Relaxed structures: SrRhNiGa2

In SrRhNiGa2, every Sr atom was replaced by Ba or La. Each began in the structure of SrRhNiGa2, and the atoms and the lattice relaxed within its symmetry.

SrRhNiGa2 (I-4m2), relaxed in rVV10 (VASP):
{"group": "I-4m2", "cell": {"a": 4.215, "c": 10.901}, "sites": [["Ga", "4e", 0, 0, 0.368], ["Ni", "2c", 0, 0.5, 0.25], ["Rh", "2d", 0, 0.5, 0.75], ["Sr", "2a", 0, 0, 0]]}

SrRhNiGa2 (I-4m2), relaxed in rSCAN (GPAW):
{"group": "I-4m2", "cell": {"a": 4.157, "c": 10.811}, "sites": [["Ga", "4e", 0, 0, 0.3641], ["Ni", "2c", 0, 0.5, 0.25], ["Rh", "2d", 0, 0.5, 0.75], ["Sr", "2a", 0, 0, 0]]}

SrRhNiGa2 (I-4m2), relaxed in TM (VASP):
{"group": "I-4m2", "cell": {"a": 4.132, "c": 10.687}, "sites": [["Ga", "4e", 0, 0, 0.369], ["Ni", "2c", 0, 0.5, 0.25], ["Rh", "2d", 0, 0.5, 0.75], ["Sr", "2a", 0, 0, 0]]}

BaRhNiGa2 (I-4m2), relaxed in PBEsol (our DFT code):
{"group": "I-4m2", "cell": {"a": 4.157, "c": 11.403}, "sites": [["Ba", "2a", 0, 0, 0], ["Ga", "4e", 0, 0, 0.3579], ["Ni", "2c", 0, 0.5, 0.25], ["Rh", "2d", 0, 0.5, 0.75]]}

BaRhNiGa2 (I-4m2), relaxed in rVV10 (VASP):
{"group": "I-4m2", "cell": {"a": 4.261, "c": 11.662}, "sites": [["Ba", "2a", 0, 0, 0], ["Ga", "4e", 0, 0, 0.357], ["Ni", "2c", 0, 0.5, 0.25], ["Rh", "2d", 0, 0.5, 0.75]]}

BaRhNiGa2 (I-4m2), relaxed in rSCAN (GPAW):
{"group": "I-4m2", "cell": {"a": 4.184, "c": 11.883}, "sites": [["Ba", "2a", 0, 0, 0], ["Ga", "4e", 0, 0, 0.3506], ["Ni", "2c", 0, 0.5, 0.25], ["Rh", "2d", 0, 0.5, 0.75]]}

BaRhNiGa2 (I-4m2), relaxed in TM (VASP):
{"group": "I-4m2", "cell": {"a": 4.184, "c": 11.265}, "sites": [["Ba", "2a", 0, 0, 0], ["Ga", "4e", 0, 0, 0.3602], ["Ni", "2c", 0, 0.5, 0.25], ["Rh", "2d", 0, 0.5, 0.75]]}

BaRhNiGa2 (I-4m2), relaxed in HSE06 (our DFT code):
{"group": "I-4m2", "cell": {"a": 4.216, "c": 11.676}, "sites": [["Ba", "2a", 0, 0, 0], ["Ga", "4e", 0, 0, 0.3501], ["Ni", "2c", 0, 0.5, 0.25], ["Rh", "2d", 0, 0.5, 0.75]]}

LaRhNiGa2 (I-4m2), relaxed in PBEsol (our DFT code):
{"group": "I-4m2", "cell": {"a": 4.118, "c": 10.443}, "sites": [["Ga", "4e", 0, 0, 0.3718], ["La", "2a", 0, 0, 0], ["Ni", "2c", 0, 0.5, 0.25], ["Rh", "2d", 0, 0.5, 0.75]]}

LaRhNiGa2 (I-4m2), relaxed in rVV10 (VASP):
{"group": "I-4m2", "cell": {"a": 4.221, "c": 10.623}, "sites": [["Ga", "4e", 0, 0, 0.3714], ["La", "2a", 0, 0, 0], ["Ni", "2c", 0, 0.5, 0.25], ["Rh", "2d", 0, 0.5, 0.75]]}

LaRhNiGa2 (I-4m2), relaxed in rSCAN (GPAW):
{"group": "I-4m2", "cell": {"a": 4.159, "c": 10.53}, "sites": [["Ga", "4e", 0, 0, 0.3689], ["La", "2a", 0, 0, 0], ["Ni", "2c", 0, 0.5, 0.25], ["Rh", "2d", 0, 0.5, 0.75]]}

LaRhNiGa2 (I-4m2), relaxed in TM (VASP):
{"group": "I-4m2", "cell": {"a": 4.138, "c": 10.431}, "sites": [["Ga", "4e", 0, 0, 0.3724], ["La", "2a", 0, 0, 0], ["Ni", "2c", 0, 0.5, 0.25], ["Rh", "2d", 0, 0.5, 0.75]]}

LaRhNiGa2 (I-4m2), relaxed in HSE06 (our DFT code):
{"group": "I-4m2", "cell": {"a": 4.166, "c": 10.51}, "sites": [["Ga", "4e", 0, 0, 0.3685], ["La", "2a", 0, 0, 0], ["Ni", "2c", 0, 0.5, 0.25], ["Rh", "2d", 0, 0.5, 0.75]]}

LaRhNiGa2 (I-4m2), held on the lattice of SrRhNiGa2, relaxed in r2SCAN (our DFT code):
{"group": "I-4m2", "cell": {"a": 4.157, "c": 10.788}, "sites": [["Ga", "4e", 0, 0, 0.3678], ["La", "2a", 0, 0, 0], ["Ni", "2c", 0, 0.5, 0.25], ["Rh", "2d", 0, 0.5, 0.75]]}

LaRhNiGa2 (I-4m2), held on the lattice of SrRhNiGa2, relaxed in PBEsol (our DFT code):
{"group": "I-4m2", "cell": {"a": 4.11, "c": 10.731}, "sites": [["Ga", "4e", 0, 0, 0.3707], ["La", "2a", 0, 0, 0], ["Ni", "2c", 0, 0.5, 0.25], ["Rh", "2d", 0, 0.5, 0.75]]}

LaRhNiGa2 (I-4m2), held on the lattice of SrRhNiGa2, relaxed in rVV10 (VASP):
{"group": "I-4m2", "cell": {"a": 4.214, "c": 10.901}, "sites": [["Ga", "4e", 0, 0, 0.3705], ["La", "2a", 0, 0, 0], ["Ni", "2c", 0, 0.5, 0.25], ["Rh", "2d", 0, 0.5, 0.75]]}

LaRhNiGa2 (I-4m2), held on the lattice of SrRhNiGa2, relaxed in rSCAN (GPAW):
{"group": "I-4m2", "cell": {"a": 4.157, "c": 10.811}, "sites": [["Ga", "4e", 0, 0, 0.3673], ["La", "2a", 0, 0, 0], ["Ni", "2c", 0, 0.5, 0.25], ["Rh", "2d", 0, 0.5, 0.75]]}

LaRhNiGa2 (I-4m2), held on the lattice of SrRhNiGa2, relaxed in TM (VASP):
{"group": "I-4m2", "cell": {"a": 4.132, "c": 10.682}, "sites": [["Ga", "4e", 0, 0, 0.3715], ["La", "2a", 0, 0, 0], ["Ni", "2c", 0, 0.5, 0.25], ["Rh", "2d", 0, 0.5, 0.75]]}

LaRhNiGa2 (I-4m2), held on the lattice of SrRhNiGa2, relaxed in HSE06 (our DFT code):
{"group": "I-4m2", "cell": {"a": 4.19, "c": 10.718}, "sites": [["Ga", "4e", 0, 0, 0.3664], ["La", "2a", 0, 0, 0], ["Ni", "2c", 0, 0.5, 0.25], ["Rh", "2d", 0, 0.5, 0.75]]}
